Relaxed structures: Nb3In

In Nb3In, every Nb atom was replaced by Ti, Mo or Ta. Each began in the structure of Nb3In, and the atoms and the lattice relaxed within its symmetry.

Nb3In (Cmmm), relaxed in r2SCAN (our DFT code):
{"group": "Cmmm", "cell": {"a": 3.472, "b": 4.624, "c": 9.409}, "sites": [["In", "2d", 0, 0, 0.5], ["Nb", "2a", 0, 0, 0], ["Nb", "4l", 0, 0.5, 0.2429]]}

Nb3In (Cmmm), relaxed in PBEsol (our DFT code):
{"group": "Cmmm", "cell": {"a": 3.42, "b": 4.625, "c": 9.298}, "sites": [["In", "2d", 0, 0, 0.5], ["Nb", "2a", 0, 0, 0], ["Nb", "4l", 0, 0.5, 0.2416]]}

Nb3In (Cmmm), relaxed in optB86b-vdW (VASP):
{"group": "Cmmm", "cell": {"a": 3.451, "b": 4.656, "c": 9.376}, "sites": [["In", "2d", 0, 0, 0.5], ["Nb", "2a", 0, 0, 0], ["Nb", "4l", 0, 0.5, 0.2422]]}

Ti3In (P4/mmm), relaxed in r2SCAN (our DFT code):
{"group": "P4/mmm", "cell": {"a": 2.91, "c": 8.638}, "sites": [["In", "1b", 0, 0, 0.5], ["Ti", "1a", 0, 0, 0], ["Ti", "2h", 0.5, 0.5, 0.2361]]}

Ti3In (P4/mmm), relaxed in PBEsol (our DFT code):
{"group": "P4/mmm", "cell": {"a": 2.886, "c": 8.514}, "sites": [["In", "1b", 0, 0, 0.5], ["Ti", "1a", 0, 0, 0], ["Ti", "2h", 0.5, 0.5, 0.235]]}

Ti3In (started in P4/mmm), relaxed in optB86b-vdW (VASP):
{"group": "Cmmm", "cell": {"a": 4.1, "b": 4.107, "c": 8.547}, "sites": [["In", "2d", 0, 0, 0.5], ["Ti", "2a", 0, 0, 0], ["Ti", "4l", 0, 0.5, 0.2343]]}

Mo3In (Cmmm), unstable to distortion according to a learned potential, relaxed in PBEsol (our DFT code):
{"group": "Cmmm", "cell": {"a": 3.203, "b": 4.597, "c": 8.994}, "sites": [["In", "2d", 0, 0, 0.5], ["Mo", "2a", 0, 0, 0], ["Mo", "4l", 0, 0.5, 0.2343]]}

Mo3In (Cmmm), unstable to distortion according to a learned potential, relaxed in optB86b-vdW (VASP):
{"group": "Cmmm", "cell": {"a": 3.219, "b": 4.625, "c": 9.042}, "sites": [["In", "2d", 0, 0, 0.5], ["Mo", "2a", 0, 0, 0], ["Mo", "4l", 0, 0.5, 0.2341]]}

Ta3In (Cmmm), relaxed in optB86b-vdW (VASP):
{"group": "Cmmm", "cell": {"a": 3.406, "b": 4.716, "c": 9.347}, "sites": [["In", "2d", 0, 0, 0.5], ["Ta", "2a", 0, 0, 0], ["Ta", "4l", 0, 0.5, 0.24]]}

Mo3In (Cmmm), held on the lattice of Nb3In, relaxed in r2SCAN (our DFT code):
{"group": "Cmmm", "cell": {"a": 3.472, "b": 4.624, "c": 9.408}, "sites": [["In", "2d", 0, 0, 0.5], ["Mo", "2a", 0, 0, 0], ["Mo", "4l", 0, 0.5, 0.2306]]}

Mo3In (Cmmm), held on the lattice of Nb3In, relaxed in PBEsol (our DFT code):
{"group": "Cmmm", "cell": {"a": 3.42, "b": 4.625, "c": 9.299}, "sites": [["In", "2d", 0, 0, 0.5], ["Mo", "2a", 0, 0, 0], ["Mo", "4l", 0, 0.5, 0.2295]]}

Mo3In (Cmmm), held on the lattice of Nb3In, relaxed in optB86b-vdW (VASP):
{"group": "Cmmm", "cell": {"a": 3.451, "b": 4.656, "c": 9.375}, "sites": [["In", "2d", 0, 0, 0.5], ["Mo", "2a", 0, 0, 0], ["Mo", "4l", 0, 0.5, 0.2285]]}
